Relaxed structures: In3NP2

Films of In3NP2 with (110) faces were cut to different thicknesses. Each has the bulk's composition, and bare surfaces. Indices refer to the conventional cell of the ordered crystal (Cmc21). The in-plane lattice was held at the bulk's, and all atoms relaxed.

In3NP2 (Cmc21), relaxed in r2SCAN:
{"group": "Cmc2_1", "cell": {"a": 3.941, "b": 20.537, "c": 6.493}, "sites": [["In", "4a", 0, 0.1103, 0.5409], ["In", "4a", 0, 0.2108, 0.9824], ["In", "4a", 0, 0.4335, 0.4791], ["N", "4a", 0, 0.1103, 0.8768], ["P", "4a", 0, 0.2221, 0.3709], ["P", "4a", 0, 0.4465, 0.8749]]}

In3NP2 (Cmc21), relaxed in PBEsol:
{"group": "Cmc2_1", "cell": {"a": 3.92, "b": 20.469, "c": 6.467}, "sites": [["In", "4a", 0, 0.1102, 0.5413], ["In", "4a", 0, 0.2107, 0.9821], ["In", "4a", 0, 0.4335, 0.4792], ["N", "4a", 0, 0.1102, 0.8771], ["P", "4a", 0, 0.2218, 0.3707], ["P", "4a", 0, 0.4466, 0.8747]]}

The (110) surface of In3NP2 (Cmc21), 3.8 Å film, relaxed in r2SCAN:
12
Lattice="6.4931 0 0 0 10.4557 0 0 0 16.0017" pbc="T T F"
P 5.556 6.161 6.533
P 2.228 1.534 7.001
N 2.292 8.185 7.325
In 0.249 8.12 7.515
In 3.385 6.49 7.742
In 3.334 9.903 7.727
In 0.087 1.292 8.274
In 0.138 4.705 8.26
In 3.495 3.075 8.487
N 5.539 3.01 8.676
P 5.475 9.662 9.001
P 2.309 5.034 9.469

The (110) surface of In3NP2 (Cmc21), 3.8 Å film, relaxed in PBEsol:
12
Lattice="6.4665 0 0 0 10.4203 0 0 0 16.0017" pbc="T T F"
P 5.53 6.164 6.532
P 2.22 1.513 6.961
N 2.282 8.158 7.349
In 0.242 8.099 7.557
In 3.327 9.874 7.749
In 3.373 6.464 7.765
In 0.14 4.694 8.237
In 0.094 1.284 8.253
In 3.475 3.059 8.445
N 5.515 2.999 8.653
P 5.453 9.644 9.04
P 2.296 4.994 9.47

The (110) surface of In3NP2 (Cmc21), 7.7 Å film, relaxed in r2SCAN:
24
Lattice="6.4931 0 0 0 10.4557 0 0 0 19.8514" pbc="T T F"
P 5.682 5.654 6.536
N 2.322 8.134 6.915
In 0.292 7.858 6.981
In 3.42 6.415 7.193
P 2.477 1.55 7.444
In 2.975 9.64 8.237
P 5.582 9.736 8.181
In 0.147 1.564 8.267
In 6.283 4.966 8.964
P 2.359 5.184 9.135
In 3.425 2.88 9.377
N 5.619 2.947 9.519
N 2.373 8.988 10.332
In 0.178 9.055 10.475
P 5.605 6.751 10.717
In 3.036 6.969 10.887
In 6.222 2.296 11.614
In 3.393 10.371 11.585
P 2.335 2.199 11.67
P 5.723 10.385 12.408
In 0.174 5.52 12.658
N 5.569 3.801 12.936
In 3.539 4.077 12.87
P 2.436 6.281 13.316

The (110) surface of In3NP2 (Cmc21), 7.7 Å film, relaxed in PBEsol:
24
Lattice="6.4665 0 0 0 10.4203 0 0 0 19.8514" pbc="T T F"
P 5.661 5.628 6.55
N 2.318 8.115 6.911
In 0.292 7.821 7.025
In 3.414 6.4 7.225
P 2.476 1.546 7.438
P 5.55 9.708 8.19
In 0.158 1.555 8.282
In 2.957 9.61 8.251
In 6.248 4.952 8.973
P 2.343 5.157 9.142
In 3.406 2.858 9.384
N 5.593 2.936 9.522
N 2.36 8.959 10.33
In 0.173 9.037 10.468
P 5.576 6.737 10.709
In 3.015 6.943 10.878
In 6.19 2.285 11.6
In 3.391 10.339 11.57
P 2.317 2.187 11.662
P 5.709 10.348 12.414
In 0.18 5.494 12.626
In 3.525 4.073 12.826
N 5.551 3.78 12.94
P 2.428 6.267 13.301

The (110) surface of In3NP2 (Cmc21), 11.5 Å film, relaxed in r2SCAN:
36
Lattice="6.4931 0 0 0 10.4557 0 0 0 23.7012" pbc="T T F"
P 5.722 5.676 6.467
In 0.337 7.872 6.946
N 2.359 8.166 6.992
In 3.466 6.44 7.128
P 2.503 1.509 7.463
P 5.594 9.723 8.163
In 0.203 1.534 8.362
In 2.997 9.645 8.372
In 6.328 4.962 8.888
P 2.392 5.129 9.008
In 3.472 2.85 9.376
N 5.662 2.979 9.558
In 0.166 8.927 10.393
N 2.355 8.948 10.414
P 5.589 6.635 10.687
In 3.037 6.902 10.732
P 2.388 2.172 11.608
In 6.303 2.488 11.642
P 5.635 0.047 12.093
In 3.056 10.187 12.059
In 6.284 5.773 12.969
P 2.342 6.039 13.014
In 3.412 3.748 13.308
N 5.601 3.726 13.287
N 2.416 9.696 14.143
In 0.226 9.824 14.325
P 5.639 7.545 14.693
In 3.081 7.713 14.813
In 3.45 0.685 15.339
In 6.243 3.03 15.329
P 2.347 2.952 15.538
P 5.749 0.71 16.238
In 0.219 6.235 16.573
N 5.606 4.509 16.709
In 3.583 4.803 16.755
P 2.475 6.998 17.234

The (110) surface of In3NP2 (Cmc21), 11.5 Å film, relaxed in PBEsol:
36
Lattice="6.4665 0 0 0 10.4203 0 0 0 23.7012" pbc="T T F"
P 5.703 5.653 6.488
In 0.339 7.837 6.999
N 2.358 8.153 6.996
In 3.463 6.429 7.169
P 2.503 1.503 7.468
P 5.564 9.696 8.178
In 0.218 1.524 8.392
In 2.981 9.616 8.4
In 6.296 4.949 8.901
P 2.379 5.104 9.023
In 3.459 2.832 9.388
N 5.639 2.97 9.569
In 0.158 8.902 10.398
N 2.341 8.916 10.422
P 5.56 6.618 10.69
In 3.016 6.875 10.737
P 2.374 2.16 11.606
In 6.274 2.481 11.641
P 5.607 0.051 12.095
In 3.041 10.151 12.06
In 6.25 5.757 12.964
P 2.326 6.014 13.011
In 3.391 3.73 13.303
N 5.574 3.715 13.279
N 2.405 9.661 14.132
In 0.225 9.799 14.314
P 5.613 7.528 14.678
In 3.063 7.683 14.8
In 3.451 0.687 15.309
In 6.214 3.016 15.302
P 2.331 2.936 15.523
P 5.736 0.709 16.233
In 0.229 6.203 16.532
N 5.592 4.479 16.705
In 3.572 4.795 16.702
P 2.47 6.979 17.213
